Crystal record: CsLiH2 (R3m)

CsLiH2 was built from CsRbH2 (R3m) by replacing Rb by Li.

Our DFT code relaxed the cell in r2SCAN, with our DFT code's soft PAW datasets, plane waves to 500 eV, Gaussian smearing of 0.02 eV. That geometry also served for RPA@r2SCAN (VASP). A copy was also relaxed with the hybrid HSE06 (our DFT code) and PBEsol (VASP).

Computing times, on virtual CPUs of a shared AMD EPYC server
Method | k-points | One run
r2SCAN (our DFT code) | 9×9×9 | 30 s on 1 CPU
PBEsol (VASP) | 9×9×9 | not given
SCAN (GPAW) | 9×9×9 | not given
mBEEF (VASP) | 9×9×9 | not given
B3LYP (VASP) | 4×4×4 | not given
HSE06 (our DFT code) | 4×4×4 | 20 s on 1 CPU
RPA@r2SCAN (VASP) | n/a | not given
One run is the wall time to compute the 4-atom cell from scratch, at fixed geometry with those k-points, plus any analysis of its bands, orbitals and charges, which differs between methods. Semilocal runs correct the energies, forces and stresses of B3LYP (VASP) and HSE06 (our DFT code) for a coarse k-mesh, and a single run's time leaves them out. The RPA's time for a cell covers about twenty starts of its program, on the primitive cell and several k-meshes, which count as one run.

A machine-learned potential finds that this structure, once disturbed, distorts and gains at least 232 meV per atom. The RPA's numerical error is about 5 meV per atom in a crystal with a clear gap and 15 in one without, or at times three times that, so it doesn't resolve smaller differences. The HSE06 k-mesh is coarse, which can put its gap about 0.05 eV off.

The crystal is trigonal, R3m (No. 160, hexagonal axes), with a = 3.657 Å, c = 19.829 Å. Its sites are H 3a (0, 0, 0.5619), 3a (0, 0, 0.7756); Li 3a (0, 0, 0.1687); Cs 3a (0, 0, 0.9997).

At 0 K, r2SCAN finds it unstable, with imaginary vibration at the zone centre (down to 166i cm⁻¹).

Property | r2SCAN | HSE06 | PBEsol | RPA@r2SCAN
Band gap (eV) | 2.77 | 3.34 | 2.06 | n/a
Formation energy (eV/atom) | −0.104 | −0.036 | −0.078 | −0.111
Volume per atom (Å³) | 19.14 | 19.07 | 18.02 | n/a
Harmonic-mean electron mass (m_e) | 0.608 | 0.597 | 0.569 | n/a
Harmonic-mean hole mass (m_e) | n/a | n/a | 0.82 | n/a
Mean electronic permittivity | 3.53 | n/a | 4.18 | n/a
Highest TO phonon at Γ (cm⁻¹) | 853 | 845 | 833 | n/a

In r2SCAN the gap is indirect; the valence edge is mainly H s; the conduction edge is mainly Cs d and Cs s. The cohesive energies that follow leave out zero-point motion and spin-orbit coupling. Auxiliary-field quantum Monte Carlo (AFQMC, in our DFT code with VASP) gives a cohesive energy of 1.88 ± 0.05 eV/atom at the r2SCAN geometry, while PBEsol gives 1.84, r2SCAN gives 1.84, Hartree-Fock gives 1.16 and the RPA on Hartree-Fock's orbitals gives 1.71.